Relaxed structures: ZrAs2

Films of ZrAs2 with (010) faces were cut to different thicknesses. Each has the bulk's composition, and bare surfaces. The in-plane lattice was held at the bulk's, and all atoms relaxed.

The (010) surface of ZrAs2 (Pnma), 3.6 Å film, relaxed in LDA (VASP):
12
Lattice="8.9667 0 0 0 6.7294 0 0 0 14.8236" pbc="T T F"
As 1.455 1.149 6.298
As 5.242 1.593 6.251
As 3.028 4.514 6.298
As 8.208 4.958 6.251
Zr 7.74 1.004 6.939
Zr 5.71 4.369 6.939
Zr 3.257 2.361 7.885
Zr 1.226 5.725 7.885
As 5.938 2.216 8.526
As 7.512 5.58 8.526
As 0.759 1.771 8.572
As 3.725 5.136 8.572

The (010) surface of ZrAs2 (Pnma), 5.5 Å film, relaxed in LDA (VASP):
18
Lattice="8.9667 0 0 0 6.7294 0 0 0 16.6471" pbc="T T F"
As 5.109 0.672 6.282
As 8.341 4.037 6.282
As 1.392 0.895 6.543
As 3.091 4.26 6.543
Zr 7.72 1.365 6.684
Zr 5.73 4.73 6.684
Zr 3.226 2.051 8.324
As 5.912 2.503 8.324
As 0.529 2.581 8.324
Zr 1.258 5.415 8.324
As 3.955 5.946 8.324
As 7.538 5.868 8.324
Zr 7.72 1.365 9.963
Zr 5.73 4.73 9.963
As 1.392 0.895 10.104
As 3.091 4.26 10.104
As 5.109 0.672 10.365
As 8.341 4.037 10.365

The (010) surface of ZrAs2 (Pnma), 7.3 Å film, relaxed in LDA (VASP):
24
Lattice="8.9667 0 0 0 6.7294 0 0 0 18.4707" pbc="T T F"
As 5.017 0.496 6.244
As 8.433 3.861 6.244
As 1.232 0.759 6.531
As 3.251 4.124 6.531
Zr 7.49 1.373 6.783
Zr 5.96 4.737 6.783
Zr 3.19 1.87 8.168
As 0.46 2.49 8.21
Zr 1.294 5.234 8.168
As 4.023 5.855 8.21
As 5.893 2.711 8.523
As 7.557 6.075 8.523
As 1.41 0.654 9.948
As 3.074 4.019 9.948
As 4.944 0.875 10.261
Zr 7.673 1.495 10.303
As 8.506 4.239 10.261
Zr 5.777 4.86 10.303
Zr 3.006 1.992 11.688
Zr 1.477 5.357 11.688
As 5.716 2.606 11.94
As 7.734 5.971 11.94
As 0.534 2.869 12.227
As 3.949 6.234 12.227
